Trigonal La2NiAg from first principles

The starting structure is a calculated one from the Alexandria database (agm005115834).

Our DFT code relaxed the cell in r2SCAN, with our DFT code's soft PAW datasets, plane waves to 500 eV, Gaussian smearing of 0.1 eV. A copy was also relaxed with the hybrid HSE06 (our DFT code), PBEsol (our DFT code) and the machine-learned potential PET-OMat-S.

Computing times, on virtual CPUs of a shared AMD EPYC server
Method | k-points | One run
r2SCAN (our DFT code) | 11×11×11 | 1.7 min on 1 CPU
r2SCAN (VASP) | 11×11×11 | not given
PBEsol (our DFT code) | 11×11×11 | 73 s on 1 CPU
mBEEF (VASP) | 11×11×11 | not given
r2SCAN+rVV10 (our DFT code) | 11×11×11 | 66 s on 1 CPU
HSE06 (our DFT code) | 10×10×10 | 1.9 min on 12 CPUs
PET-OMat-S | n/a | under 1 s on 1 CPU
One run is the wall time to compute the 4-atom cell from scratch, at fixed geometry with those k-points, plus any analysis of its bands, orbitals and charges, which differs between methods.

The properties listed below are for a state with no moment on Ni. The Fermi velocity is from interpolated bands, which at times puts it 10 to 20% too low. HSE06 tends to make a metal's bands too wide and its moments too large, so a GGA is often nearer to measurement. The density of states is a broadened average over interpolated bands, and can be 20% or more from the value at the Fermi level itself.

The crystal is trigonal (R3m). Its primitive cell in extended XYZ format, in Å:
4
Lattice="-4.1702 0 0 2.0851 -3.6115 0 2.0851 1.2038 7.3971" pbc="T T T"
Ni -2.085 -1.204 1.595
Ag 2.085 -1.204 5.22
La 0 -2.408 7.383
La 0 -2.408 3.106

Property | r2SCAN | HSE06 | PBEsol | PET-OMat-S
Formation energy (eV/atom) | −0.166 | −0.191 | −0.137 | −0.218
Volume per atom (Å³) | 27.85 | 28.29 | 26.52 | 28.04
Bulk modulus (GPa) | n/a | n/a | 53 | 44
Density of states at E_F (states/eV per atom) | 0.81 | 0.72 | 0.79 | n/a
Shear modulus (GPa) | n/a | n/a | 10 | 11
Debye temperature from elasticity (K) | n/a | n/a | 138 | 140
Highest phonon at Γ (cm⁻¹) | n/a | n/a | 145 | 139
Mean Fermi velocity (10⁵ m/s) | 3.1 | 3.7 | 3.1 | n/a

It has no band gap in r2SCAN. It has none in HSE06 either.

At 0 K, PBEsol finds no imaginary vibration at the zone centre.